Relaxed structures: Cd3SSe2

One point defect at a time was put into Cd3SSe2: Cd vacancy (next to 4 Se); Cd vacancy (next to 3 S and 1 Se); Cd interstitial. The perfect cell has 48 atoms. Its lattice was held, and the atoms relaxed.

Cd3SSe2 (P63mc), relaxed in r2SCAN:
{"group": "P6_3mc", "cell": {"a": 4.28, "c": 20.938}, "sites": [["Cd", "2b", "1/3", "2/3", 0.0046], ["Cd", "2b", "1/3", "2/3", 0.3333], ["Cd", "2b", "1/3", "2/3", 0.6621], ["S", "2b", "1/3", "2/3", 0.5404], ["Se", "2b", "1/3", "2/3", 0.2064], ["Se", "2b", "1/3", "2/3", 0.8774]]}

Cd3SSe2 (P63mc), relaxed in PBEsol:
{"group": "P6_3mc", "cell": {"a": 4.24, "c": 20.77}, "sites": [["Cd", "2b", "1/3", "2/3", 0.3381], ["Cd", "2b", "1/3", "2/3", 0.6668], ["Cd", "2b", "1/3", "2/3", 0.9953], ["S", "2b", "1/3", "2/3", 0.4597], ["Se", "2b", "1/3", "2/3", 0.1225], ["Se", "2b", "1/3", "2/3", 0.7936]]}

Cd3SSe2 (P63mc), relaxed in r2SCAN+D3(BJ)-ATM:
{"group": "P6_3mc", "cell": {"a": 4.261, "c": 20.858}, "sites": [["Cd", "2b", "1/3", "2/3", 0.0046], ["Cd", "2b", "1/3", "2/3", 0.3332], ["Cd", "2b", "1/3", "2/3", 0.662], ["S", "2b", "1/3", "2/3", 0.5403], ["Se", "2b", "1/3", "2/3", 0.2064], ["Se", "2b", "1/3", "2/3", 0.8775]]}

A neutral Cd vacancy (next to 4 Se) in Cd3SSe2 (P63mc), 48-atom cell, relaxed in r2SCAN:
{"group": "P3m1", "cell": {"a": 8.56, "c": 20.938}, "sites": [["Cd", "1a", 0, 0, 0.4955], ["Cd", "1a", 0, 0, 0.8391], ["Cd", "1b", "1/3", "2/3", 0.3339], ["Cd", "1b", "1/3", "2/3", 0.6669], ["Cd", "1b", "1/3", "2/3", 0.9976], ["Cd", "3d", 0.0002, 0.5001, 0.4931], ["Cd", "3d", 0.3161, 0.1581, 0.3356], ["Cd", "3d", 0.3319, 0.166, 0.0006], ["Cd", "3d", 0.3347, 0.1674, 0.6668], ["Cd", "3d", 0.5001, 0.0002, 0.8401], ["Cd", "3d", 0.5046, 0.0092, 0.1651], ["S", "1a", 0, 0, 0.9602], ["S", "1b", "1/3", "2/3", 0.4571], ["S", "3d", 0.3319, 0.166, 0.4581], ["S", "3d", 0.5004, 0.0009, 0.9616], ["Se", "1a", 0, 0, 0.2803], ["Se", "1a", 0, 0, 0.623], ["Se", "1b", "1/3", "2/3", 0.1251], ["Se", "1b", "1/3", "2/3", 0.7942], ["Se", "3d", 0.0003, 0.5002, 0.6214], ["Se", "3d", 0.3156, 0.1578, 0.1265], ["Se", "3d", 0.334, 0.167, 0.7939], ["Se", "3d", 0.5019, 0.0037, 0.2931]]}

A neutral Cd vacancy (next to 4 Se) in Cd3SSe2 (P63mc), 48-atom cell, relaxed in PBEsol:
{"group": "P3m1", "cell": {"a": 8.481, "c": 20.77}, "sites": [["Cd", "1a", 0, 0, 0.4952], ["Cd", "1a", 0, 0, 0.8396], ["Cd", "1b", "1/3", "2/3", 0.3333], ["Cd", "1b", "1/3", "2/3", 0.6672], ["Cd", "1b", "1/3", "2/3", 0.9981], ["Cd", "3d", 0.0003, 0.5002, 0.4926], ["Cd", "3d", 0.3148, 0.1574, 0.3352], ["Cd", "3d", 0.3316, 0.1658, 0.0016], ["Cd", "3d", 0.3349, 0.1675, 0.6669], ["Cd", "3d", 0.5002, 0.0003, 0.8409], ["Cd", "3d", 0.5057, 0.0113, 0.1642], ["S", "1a", 0, 0, 0.9605], ["S", "1b", "1/3", "2/3", 0.4565], ["S", "3d", 0.3318, 0.1659, 0.4576], ["S", "3d", 0.5007, 0.0013, 0.9623], ["Se", "1a", 0, 0, 0.2778], ["Se", "1a", 0, 0, 0.6229], ["Se", "1b", "1/3", "2/3", 0.1254], ["Se", "1b", "1/3", "2/3", 0.7944], ["Se", "3d", 0.0005, 0.5002, 0.621], ["Se", "3d", 0.3094, 0.1547, 0.1275], ["Se", "3d", 0.3341, 0.1671, 0.794], ["Se", "3d", 0.5021, 0.0042, 0.2924]]}

A neutral Cd vacancy (next to 4 Se) in Cd3SSe2 (P63mc), 48-atom cell, relaxed in r2SCAN+D3(BJ)-ATM:
{"group": "P3m1", "cell": {"a": 8.523, "c": 20.858}, "sites": [["Cd", "1a", 0, 0, 0.4955], ["Cd", "1a", 0, 0, 0.839], ["Cd", "1b", "1/3", "2/3", 0.3336], ["Cd", "1b", "1/3", "2/3", 0.6671], ["Cd", "1b", "1/3", "2/3", 0.9979], ["Cd", "3d", 0.0002, 0.5001, 0.4927], ["Cd", "3d", 0.315, 0.1575, 0.3352], ["Cd", "3d", 0.3313, 0.1657, 0.0012], ["Cd", "3d", 0.335, 0.1675, 0.6668], ["Cd", "3d", 0.5001, 0.0003, 0.8405], ["Cd", "3d", 0.5051, 0.0102, 0.1648], ["S", "1a", 0, 0, 0.9601], ["S", "1b", "1/3", "2/3", 0.4568], ["S", "3d", 0.3317, 0.1658, 0.4578], ["S", "3d", 0.5006, 0.0013, 0.9621], ["Se", "1a", 0, 0, 0.2785], ["Se", "1a", 0, 0, 0.623], ["Se", "1b", "1/3", "2/3", 0.1253], ["Se", "1b", "1/3", "2/3", 0.7944], ["Se", "3d", 0.0005, 0.5002, 0.6211], ["Se", "3d", 0.3119, 0.156, 0.1272], ["Se", "3d", 0.3343, 0.1671, 0.7939], ["Se", "3d", 0.5021, 0.0041, 0.2929]]}

A neutral Cd vacancy (next to 3 S and 1 Se) in Cd3SSe2 (P63mc), 48-atom cell, relaxed in r2SCAN:
{"group": "P3m1", "cell": {"a": 8.56, "c": 20.938}, "sites": [["Cd", "1a", 0, 0, 0.1678], ["Cd", "1a", 0, 0, 0.8383], ["Cd", "1b", "1/3", "2/3", 0.3411], ["Cd", "1b", "1/3", "2/3", 0.6639], ["Cd", "1b", "1/3", "2/3", 0.9946], ["Cd", "3d", 0.0008, 0.5004, 0.1682], ["Cd", "3d", 0.316, 0.158, 0.664], ["Cd", "3d", 0.3325, 0.1662, 0.3435], ["Cd", "3d", 0.3342, 0.1671, 0.9954], ["Cd", "3d", 0.5002, 0.0004, 0.8363], ["Cd", "3d", 0.5034, 0.0067, 0.4944], ["S", "1a", 0, 0, 0.9601], ["S", "1b", "1/3", "2/3", 0.4621], ["S", "3d", 0.3357, 0.1678, 0.4619], ["S", "3d", 0.5001, 0.0003, 0.9586], ["Se", "1a", 0, 0, 0.2942], ["Se", "1a", 0, 0, 0.6087], ["Se", "1b", "1/3", "2/3", 0.1222], ["Se", "1b", "1/3", "2/3", 0.7922], ["Se", "3d", 0.3318, 0.1659, 0.7921], ["Se", "3d", 0.3338, 0.1669, 0.1229], ["Se", "3d", 0.5003, 0.0006, 0.2947], ["Se", "3d", 0.5014, 0.0029, 0.6234]]}

A neutral Cd vacancy (next to 3 S and 1 Se) in Cd3SSe2 (P63mc), 48-atom cell, relaxed in PBEsol:
{"group": "P3m1", "cell": {"a": 8.481, "c": 20.77}, "sites": [["Cd", "1a", 0, 0, 0.1681], ["Cd", "1a", 0, 0, 0.8386], ["Cd", "1b", "1/3", "2/3", 0.3417], ["Cd", "1b", "1/3", "2/3", 0.6635], ["Cd", "1b", "1/3", "2/3", 0.9945], ["Cd", "3d", 0.0009, 0.5004, 0.1687], ["Cd", "3d", 0.3141, 0.1571, 0.6636], ["Cd", "3d", 0.3323, 0.1661, 0.3445], ["Cd", "3d", 0.3344, 0.1672, 0.9953], ["Cd", "3d", 0.5002, 0.0005, 0.8362], ["Cd", "3d", 0.504, 0.0081, 0.4939], ["S", "1a", 0, 0, 0.9602], ["S", "1b", "1/3", "2/3", 0.4626], ["S", "3d", 0.3318, 0.1659, 0.4628], ["S", "3d", 0.5002, 0.0003, 0.9584], ["Se", "1a", 0, 0, 0.2945], ["Se", "1a", 0, 0, 0.606], ["Se", "1b", "1/3", "2/3", 0.1222], ["Se", "1b", "1/3", "2/3", 0.7917], ["Se", "3d", 0.3314, 0.1657, 0.7915], ["Se", "3d", 0.3339, 0.167, 0.1229], ["Se", "3d", 0.5005, 0.0009, 0.2951], ["Se", "3d", 0.5017, 0.0033, 0.6229]]}

A neutral Cd vacancy (next to 3 S and 1 Se) in Cd3SSe2 (P63mc), 48-atom cell, relaxed in r2SCAN+D3(BJ)-ATM:
{"group": "P3m1", "cell": {"a": 8.523, "c": 20.858}, "sites": [["Cd", "1a", 0, 0, 0.1676], ["Cd", "1a", 0, 0, 0.8386], ["Cd", "1b", "1/3", "2/3", 0.3413], ["Cd", "1b", "1/3", "2/3", 0.6638], ["Cd", "1b", "1/3", "2/3", 0.9945], ["Cd", "3d", 0.0008, 0.5004, 0.1687], ["Cd", "3d", 0.3144, 0.1572, 0.6636], ["Cd", "3d", 0.3315, 0.1658, 0.3442], ["Cd", "3d", 0.3345, 0.1672, 0.9953], ["Cd", "3d", 0.5003, 0.0007, 0.836], ["Cd", "3d", 0.5036, 0.0072, 0.4943], ["S", "1a", 0, 0, 0.9603], ["S", "1b", "1/3", "2/3", 0.4623], ["S", "3d", 0.3324, 0.1662, 0.4627], ["S", "3d", 0.5001, 0.0003, 0.9584], ["Se", "1a", 0, 0, 0.2941], ["Se", "1a", 0, 0, 0.6065], ["Se", "1b", "1/3", "2/3", 0.1222], ["Se", "1b", "1/3", "2/3", 0.792], ["Se", "3d", 0.3313, 0.1656, 0.7916], ["Se", "3d", 0.3341, 0.1671, 0.1228], ["Se", "3d", 0.5006, 0.0011, 0.2951], ["Se", "3d", 0.5016, 0.0031, 0.6233]]}

A neutral Cd interstitial in Cd3SSe2 (P63mc), 48-atom cell, spin-polarized, relaxed in r2SCAN:
{"group": "P3m1", "cell": {"a": 8.56, "c": 20.938}, "sites": [["Cd", "1a", 0, 0, 0.1631], ["Cd", "1a", 0, 0, 0.491], ["Cd", "1a", 0, 0, 0.84], ["Cd", "1b", "1/3", "2/3", 0.3348], ["Cd", "1b", "1/3", "2/3", 0.683], ["Cd", "1b", "1/3", "2/3", 0.9938], ["Cd", "1c", "2/3", "1/3", 0.5641], ["Cd", "3d", 0.0021, 0.501, 0.1656], ["Cd", "3d", 0.003, 0.5015, 0.4913], ["Cd", "3d", 0.3285, 0.1642, 0.6679], ["Cd", "3d", 0.3303, 0.1651, 0.3338], ["Cd", "3d", 0.3331, 0.1665, 0.9966], ["Cd", "3d", 0.5041, 0.0081, 0.8407], ["S", "1a", 0, 0, 0.9608], ["S", "1b", "1/3", "2/3", 0.4575], ["S", "3d", 0.3273, 0.1637, 0.4551], ["S", "3d", 0.5011, 0.0022, 0.9614], ["Se", "1a", 0, 0, 0.2891], ["Se", "1a", 0, 0, 0.6198], ["Se", "1b", "1/3", "2/3", 0.121], ["Se", "1b", "1/3", "2/3", 0.8066], ["Se", "3d", 0.0002, 0.5001, 0.2922], ["Se", "3d", 0.0147, 0.5074, 0.6257], ["Se", "3d", 0.3321, 0.166, 0.7941], ["Se", "3d", 0.3349, 0.1674, 0.1227]]}

A neutral Cd interstitial in Cd3SSe2 (P63mc), 48-atom cell, spin-polarized, relaxed in PBEsol:
{"group": "P3m1", "cell": {"a": 8.481, "c": 20.77}, "sites": [["Cd", "1a", 0, 0, 0.1638], ["Cd", "1a", 0, 0, 0.4912], ["Cd", "1a", 0, 0, 0.8396], ["Cd", "1b", "1/3", "2/3", 0.3345], ["Cd", "1b", "1/3", "2/3", 0.685], ["Cd", "1b", "1/3", "2/3", 0.9932], ["Cd", "1c", "2/3", "1/3", 0.5651], ["Cd", "3d", 0.0022, 0.5011, 0.1656], ["Cd", "3d", 0.0041, 0.5021, 0.4917], ["Cd", "3d", 0.3301, 0.165, 0.6669], ["Cd", "3d", 0.3307, 0.1654, 0.3345], ["Cd", "3d", 0.3327, 0.1664, 0.9965], ["Cd", "3d", 0.505, 0.0099, 0.8407], ["S", "1a", 0, 0, 0.9603], ["S", "1b", "1/3", "2/3", 0.457], ["S", "3d", 0.3287, 0.1643, 0.4557], ["S", "3d", 0.5013, 0.0026, 0.9614], ["Se", "1a", 0, 0, 0.2897], ["Se", "1a", 0, 0, 0.6197], ["Se", "1b", "1/3", "2/3", 0.1205], ["Se", "1b", "1/3", "2/3", 0.8083], ["Se", "3d", 0.0173, 0.5086, 0.6252], ["Se", "3d", 0.3321, 0.166, 0.7932], ["Se", "3d", 0.3345, 0.1673, 0.1226], ["Se", "3d", 0.5001, 0.0003, 0.292]]}

A neutral Cd interstitial in Cd3SSe2 (P63mc), 48-atom cell, spin-polarized, relaxed in r2SCAN+D3(BJ)-ATM:
{"group": "P3m1", "cell": {"a": 8.523, "c": 20.858}, "sites": [["Cd", "1a", 0, 0, 0.1632], ["Cd", "1a", 0, 0, 0.4909], ["Cd", "1a", 0, 0, 0.84], ["Cd", "1b", "1/3", "2/3", 0.3349], ["Cd", "1b", "1/3", "2/3", 0.6842], ["Cd", "1b", "1/3", "2/3", 0.9933], ["Cd", "1c", "2/3", "1/3", 0.5644], ["Cd", "3d", 0.0024, 0.5012, 0.1657], ["Cd", "3d", 0.0033, 0.5017, 0.4914], ["Cd", "3d", 0.3289, 0.1644, 0.6675], ["Cd", "3d", 0.3304, 0.1652, 0.3339], ["Cd", "3d", 0.333, 0.1665, 0.9966], ["Cd", "3d", 0.5046, 0.0093, 0.8407], ["S", "1a", 0, 0, 0.9607], ["S", "1b", "1/3", "2/3", 0.4575], ["S", "3d", 0.3276, 0.1638, 0.4552], ["S", "3d", 0.5013, 0.0025, 0.9615], ["Se", "1a", 0, 0, 0.2891], ["Se", "1a", 0, 0, 0.6195], ["Se", "1b", "1/3", "2/3", 0.1206], ["Se", "1b", "1/3", "2/3", 0.8076], ["Se", "3d", 0.0002, 0.5001, 0.2922], ["Se", "3d", 0.0163, 0.5081, 0.6256], ["Se", "3d", 0.3319, 0.1659, 0.7936], ["Se", "3d", 0.3349, 0.1675, 0.1227]]}
